Relaxed structures: HfTiGe2

Films of HfTiGe2 with (010) faces were cut to different thicknesses. Each has the bulk's composition, and bare surfaces. Indices refer to the conventional cell of the ordered crystal (Amm2). The in-plane lattice was held at the bulk's, and all atoms relaxed.

The (010) surface of HfTiGe2 (Amm2), 3.8 Å film, relaxed in PBEsol (Quantum ESPRESSO):
8
Lattice="4.7819 0 0 0 7.4641 0 0 0 14.9005" pbc="T T F"
Ge 4.608 1.886 6.317
Ge 4.608 5.578 6.317
Hf 2.542 3.732 6.39
Ti 1.618 0 6.615
Ti 4.009 0 8.286
Hf 0.151 3.732 8.511
Ge 2.217 1.886 8.583
Ge 2.217 5.578 8.583

The (010) surface of HfTiGe2 (Amm2), 5.7 Å film, relaxed in PBEsol (Quantum ESPRESSO):
12
Lattice="4.7819 0 0 0 7.4641 0 0 0 16.8009" pbc="T T F"
Ge 4.452 1.773 6.342
Ge 4.452 5.691 6.342
Hf 2.593 3.732 6.466
Ti 1.597 0 6.816
Ti 4.274 0 8.4
Ge 2.379 1.897 8.4
Hf 0.124 3.732 8.4
Ge 2.379 5.567 8.4
Ti 1.597 0 9.985
Hf 2.593 3.732 10.335
Ge 4.452 1.773 10.459
Ge 4.452 5.691 10.459

The (010) surface of HfTiGe2 (Amm2), 7.6 Å film, relaxed in PBEsol (Quantum ESPRESSO):
16
Lattice="4.7819 0 0 0 7.4641 0 0 0 18.7014" pbc="T T F"
Ge 4.276 1.66 6.361
Hf 2.528 3.732 6.378
Ge 4.276 5.804 6.361
Ti 1.607 0 6.716
Ge 2.386 1.876 8.35
Hf 0.14 3.732 8.309
Ge 2.386 5.588 8.35
Ti 4.369 0 8.594
Ti 1.978 0 10.107
Ge 4.777 1.876 10.352
Hf 2.531 3.732 10.392
Ge 4.777 5.588 10.352
Ti 3.998 0 11.986
Ge 1.885 1.66 12.341
Hf 0.137 3.732 12.323
Ge 1.885 5.804 12.341
